Relaxed structures: Mo2SSeTe2

In Mo2SSeTe2, every Mo atom was replaced by Zr or Re. Each began in the structure of Mo2SSeTe2, and the atoms and the lattice relaxed within its symmetry.

Mo2SSeTe2 (P3m1), relaxed in LDA (GPAW):
{"group": "P3m1", "cell": {"a": 3.321, "c": 12.976}, "sites": [["Mo", "1b", "1/3", "2/3", 0.754], ["Mo", "1c", "2/3", "1/3", 0.2636], ["S", "1b", "1/3", "2/3", 0.3754], ["Se", "1c", "2/3", "1/3", 0.8781], ["Te", "1b", "1/3", "2/3", 0.1189], ["Te", "1c", "2/3", "1/3", 0.61]]}

Zr2SSeTe2 (P3m1), relaxed in LDA (GPAW):
{"group": "P3m1", "cell": {"a": 3.697, "c": 12.77}, "sites": [["S", "1b", "1/3", "2/3", 0.3759], ["Se", "1c", "2/3", "1/3", 0.8774], ["Te", "1b", "1/3", "2/3", 0.1163], ["Te", "1c", "2/3", "1/3", 0.6033], ["Zr", "1b", "1/3", "2/3", 0.7559], ["Zr", "1c", "2/3", "1/3", 0.2712]]}

Re2SSeTe2 (P3m1), unstable to distortion according to a learned potential, relaxed in LDA (GPAW):
{"group": "P3m1", "cell": {"a": 3.236, "c": 13.297}, "sites": [["Re", "1b", "1/3", "2/3", 0.7547], ["Re", "1c", "2/3", "1/3", 0.2701], ["S", "1b", "1/3", "2/3", 0.3751], ["Se", "1c", "2/3", "1/3", 0.8762], ["Te", "1b", "1/3", "2/3", 0.1179], ["Te", "1c", "2/3", "1/3", 0.606]]}

Zr2SSeTe2 (P3m1), held on the lattice of Mo2SSeTe2, relaxed in PBE+D3(BJ) (VASP):
{"group": "P3m1", "cell": {"a": 3.351, "c": 12.976}, "sites": [["S", "1b", "1/3", "2/3", 0.3881], ["Se", "1c", "2/3", "1/3", 0.8932], ["Te", "1b", "1/3", "2/3", 0.1002], ["Te", "1c", "2/3", "1/3", 0.5912], ["Zr", "1b", "1/3", "2/3", 0.7591], ["Zr", "1c", "2/3", "1/3", 0.2683]]}

Zr2SSeTe2 (P3m1), held on the lattice of Mo2SSeTe2, relaxed in LDA (GPAW):
{"group": "P3m1", "cell": {"a": 3.321, "c": 12.983}, "sites": [["S", "1b", "1/3", "2/3", 0.3871], ["Se", "1c", "2/3", "1/3", 0.892], ["Te", "1b", "1/3", "2/3", 0.1011], ["Te", "1c", "2/3", "1/3", 0.5924], ["Zr", "1b", "1/3", "2/3", 0.7591], ["Zr", "1c", "2/3", "1/3", 0.2682]]}
